Relaxed structures: KLiSe

Hydrostatic pressure was applied to KLiSe. The atoms and the lattice relaxed at each pressure.

KLiSe (P4/nmm), relaxed in PBEsol+D3(BJ) (GPAW):
{"group": "P4/nmm", "origin": 2, "cell": {"a": 4.362, "c": 7.021}, "sites": [["K", "2c", 0.25, 0.25, 0.3419], ["Li", "2a", 0.25, 0.75, 0], ["Se", "2c", 0.25, 0.25, 0.8033]]}

KLiSe (P4/nmm), relaxed in SCAN (VASP):
{"group": "P4/nmm", "origin": 2, "cell": {"a": 4.49, "c": 7.212}, "sites": [["K", "2c", 0.25, 0.25, 0.339], ["Li", "2a", 0.25, 0.75, 0], ["Se", "2c", 0.25, 0.25, 0.8074]]}

KLiSe (P4/nmm), at 1.5 GPa, relaxed in PBEsol (VASP):
{"group": "P4/nmm", "origin": 2, "cell": {"a": 4.387, "c": 7.052}, "sites": [["K", "2c", 0.25, 0.25, 0.3408], ["Li", "2a", 0.25, 0.75, 0], ["Se", "2c", 0.25, 0.25, 0.8055]]}

KLiSe (P4/nmm), at 1.5 GPa, relaxed in PBEsol+D3(BJ) (GPAW):
{"group": "P4/nmm", "origin": 2, "cell": {"a": 4.301, "c": 6.916}, "sites": [["K", "2c", 0.25, 0.25, 0.343], ["Li", "2a", 0.25, 0.75, 0], ["Se", "2c", 0.25, 0.25, 0.8023]]}

KLiSe (P4/nmm), at 1.5 GPa, relaxed in SCAN (VASP):
{"group": "P4/nmm", "origin": 2, "cell": {"a": 4.422, "c": 7.082}, "sites": [["K", "2c", 0.25, 0.25, 0.3407], ["Li", "2a", 0.25, 0.75, 0], ["Se", "2c", 0.25, 0.25, 0.8062]]}

KLiSe (P4/nmm), at 3 GPa, relaxed in PBEsol (VASP):
{"group": "P4/nmm", "origin": 2, "cell": {"a": 4.329, "c": 6.948}, "sites": [["K", "2c", 0.25, 0.25, 0.342], ["Li", "2a", 0.25, 0.75, 0], ["Se", "2c", 0.25, 0.25, 0.8046]]}

KLiSe (P4/nmm), at 3 GPa, relaxed in PBEsol+D3(BJ) (GPAW):
{"group": "P4/nmm", "origin": 2, "cell": {"a": 4.249, "c": 6.83}, "sites": [["K", "2c", 0.25, 0.25, 0.3438], ["Li", "2a", 0.25, 0.75, 0], ["Se", "2c", 0.25, 0.25, 0.8017]]}

KLiSe (P4/nmm), at 3 GPa, relaxed in SCAN (VASP):
{"group": "P4/nmm", "origin": 2, "cell": {"a": 4.364, "c": 6.976}, "sites": [["K", "2c", 0.25, 0.25, 0.3422], ["Li", "2a", 0.25, 0.75, 0], ["Se", "2c", 0.25, 0.25, 0.8054]]}

KLiSe (P4/nmm), at 4.5 GPa, relaxed in PBEsol (VASP):
{"group": "P4/nmm", "origin": 2, "cell": {"a": 4.278, "c": 6.863}, "sites": [["K", "2c", 0.25, 0.25, 0.343], ["Li", "2a", 0.25, 0.75, 0], ["Se", "2c", 0.25, 0.25, 0.804]]}

KLiSe (P4/nmm), at 4.5 GPa, relaxed in PBEsol+D3(BJ) (GPAW):
{"group": "P4/nmm", "origin": 2, "cell": {"a": 4.204, "c": 6.758}, "sites": [["K", "2c", 0.25, 0.25, 0.3445], ["Li", "2a", 0.25, 0.75, 0], ["Se", "2c", 0.25, 0.25, 0.8012]]}

KLiSe (P4/nmm), at 4.5 GPa, relaxed in SCAN (VASP):
{"group": "P4/nmm", "origin": 2, "cell": {"a": 4.313, "c": 6.893}, "sites": [["K", "2c", 0.25, 0.25, 0.3431], ["Li", "2a", 0.25, 0.75, 0], ["Se", "2c", 0.25, 0.25, 0.8045]]}
